Relaxed structures: HfSe2

In HfSe2, every Hf atom was replaced by Ti or Zr. Each began in the structure of HfSe2, and the atoms and the lattice relaxed within its symmetry.

TiSe2 (P-3m1), relaxed in optB88-vdW (CP2K):
{"group": "P-3m1", "cell": {"a": 3.561, "c": 6.115}, "sites": [["Se", "2d", "1/3", "2/3", 0.7473], ["Ti", "1a", 0, 0, 0]]}

ZrSe2 (P-3m1), relaxed in optB88-vdW (CP2K):
{"group": "P-3m1", "cell": {"a": 3.804, "c": 6.234}, "sites": [["Se", "2d", "1/3", "2/3", 0.7443], ["Zr", "1a", 0, 0, 0]]}

TiSe2 (P-3m1), held on the lattice of HfSe2, relaxed in PBE+D3(BJ) (VASP):
{"group": "P-3m1", "cell": {"a": 3.715, "c": 6.079}, "sites": [["Se", "2d", "1/3", "2/3", 0.7578], ["Ti", "1a", 0, 0, 0]]}

TiSe2 (P-3m1), held on the lattice of HfSe2, relaxed in optB88-vdW (CP2K):
{"group": "P-3m1", "cell": {"a": 3.768, "c": 6.256}, "sites": [["Se", "2d", "1/3", "2/3", 0.765], ["Ti", "1a", 0, 0, 0]]}
